Relaxed structures: AlGaZnO4

A uniaxial stress strained AlGaZnO4 along [11-20]. Positive strain is tensile. Indices refer to the conventional cell of the ordered crystal (R3m). The atoms and the rest of the lattice relaxed, so that the only stress is the imposed one.

AlGaZnO4 (R3m), -3% uniaxial strain along [11-20], relaxed in PBE (VASP):
{"group": "Cm", "cell": {"a": 5.58, "b": 3.061, "c": 8.937, "beta": 102.94}, "sites": [["Al", "2a", 0.0008, 0, 0.0132], ["Ga", "2a", 0.2834, 0.5, 0.3557], ["O", "2a", 0.1058, 0, 0.3473], ["O", "2a", 0.2019, 0.5, 0.1152], ["O", "2a", 0.3073, 0, 0.904], ["O", "2a", 0.3718, 0.5, 0.5869], ["Zn", "2a", 0.2289, 0, 0.6777]]}

AlGaZnO4 (R3m), -1.5% uniaxial strain along [11-20], relaxed in PBE (VASP):
{"group": "Cm", "cell": {"a": 5.521, "b": 3.108, "c": 8.905, "beta": 102.37}, "sites": [["Al", "2a", 0.497, 0.5, 0.9871], ["Ga", "2a", 0.2159, 0, 0.6447], ["O", "2a", 0.1329, 0, 0.4128], ["O", "2a", 0.1958, 0.5, 0.0956], ["O", "2a", 0.2964, 0, 0.8849], ["O", "2a", 0.3891, 0.5, 0.6523], ["Zn", "2a", 0.2728, 0.5, 0.3226]]}

AlGaZnO4 (R3m), +1.5% uniaxial strain along [11-20], relaxed in PBE (VASP):
{"group": "Cm", "cell": {"a": 5.415, "b": 3.203, "c": 8.839, "beta": 101.35}, "sites": [["Al", "2a", 0.495, 0.5, 0.9872], ["Ga", "2a", 0.2139, 0, 0.6451], ["O", "2a", 0.1422, 0, 0.4122], ["O", "2a", 0.2006, 0.5, 0.0953], ["O", "2a", 0.2936, 0, 0.8849], ["O", "2a", 0.3787, 0.5, 0.6517], ["Zn", "2a", 0.2759, 0.5, 0.3235]]}

AlGaZnO4 (R3m), +3% uniaxial strain along [11-20], relaxed in PBE (VASP):
{"group": "Cm", "cell": {"a": 5.366, "b": 3.25, "c": 8.806, "beta": 100.89}, "sites": [["Al", "2a", 0.4946, 0.5, 0.9872], ["Ga", "2a", 0.2127, 0, 0.6453], ["O", "2a", 0.1468, 0, 0.4119], ["O", "2a", 0.2026, 0.5, 0.0953], ["O", "2a", 0.2926, 0, 0.8848], ["O", "2a", 0.3733, 0.5, 0.6514], ["Zn", "2a", 0.2774, 0.5, 0.3241]]}

AlGaZnO4 (R3m), +3% uniaxial strain along [11-20], other dimensions held, relaxed in PBE (VASP):
{"group": "Cm", "cell": {"a": 5.466, "b": 3.25, "c": 8.873, "beta": 101.85}, "sites": [["Al", "2a", 0.4964, 0.5, 0.9874], ["Ga", "2a", 0.2131, 0, 0.6456], ["O", "2a", 0.1418, 0, 0.4116], ["O", "2a", 0.204, 0.5, 0.0949], ["O", "2a", 0.2935, 0, 0.8849], ["O", "2a", 0.3768, 0.5, 0.6509], ["Zn", "2a", 0.2745, 0.5, 0.3248]]}
